Crystal record: Cd3Sn3S2Se4 (P-3m1)

This crystal was modelled from Pb3Sn3S2Se4 (P-3m1; itself made from PbSe by substitution) by replacing Pb by Cd.

How was it computed?
The geometry is from r2SCAN (our DFT code, 500 eV cutoff) under symmetry constraints. Values from PBEsol (our DFT code) and the machine-learned potential PET-OMAD-S follow a separate relaxation.

Computing times, on virtual CPUs of a shared AMD EPYC server
Method | k-points | One run
r2SCAN (our DFT code) | 9×9×2 | 1.8 min on 1 CPU
PBEsol (our DFT code) | 9×9×2 | 69 s on 1 CPU
r2SCAN+rVV10 (VASP) | 9×9×2 | not given
MS-B86bl (VASP) | 9×9×2 | not given
HSE06 (VASP) | 8×8×2 | not given
PET-OMAD-S | n/a | under 1 s on 1 CPU
One run is the wall time to compute the 12-atom cell from scratch, at fixed geometry with those k-points, plus any analysis of its bands, orbitals and charges, which differs between methods. HSE06 (VASP) takes its exact exchange from every second k-point along each axis.

The formation energy's elemental references include the S8 molecule.

Where are the atoms?
Trigonal, P-3m1 (No. 164), with a = 4.079 Å, c = 20.067 Å
S 2d (2/3, 1/3, 0.0751)
Se 2c (0, 0, 0.2294), 2d (1/3, 2/3, 0.4098)
Sn 2d (2/3, 1/3, 0.3191), 1b (0, 0, 1/2)
Cd 1a (0, 0, 0), 2d (1/3, 2/3, 0.1486)

Sn has 6 Se at 2.96 to 2.98 Å.

What does the calculation predict?
Formation energy (eV/atom): r2SCAN gives −0.538, PBEsol gives −0.471, PET-OMAD-S gives −0.465
Volume per atom (Å³): r2SCAN gives 24.10, PBEsol gives 23.30, PET-OMAD-S gives 23.26
Bulk modulus (GPa): PBEsol gives 66, PET-OMAD-S gives 60
Shear modulus (GPa): PBEsol gives 27, PET-OMAD-S gives 20
Debye temperature from elasticity (K): PBEsol gives 241, PET-OMAD-S gives 205
Highest TO phonon at Γ (cm⁻¹): r2SCAN gives 236, PBEsol gives 226, PET-OMAD-S gives 222

It has no band gap in r2SCAN. It has none in HSE06 either.

What is known of its stability?
At 0 K, r2SCAN finds no imaginary vibration at the zone centre, though PET-OMAD-S finds it unstable, with imaginary vibration in a supercell of 48 atoms (down to 27i cm⁻¹).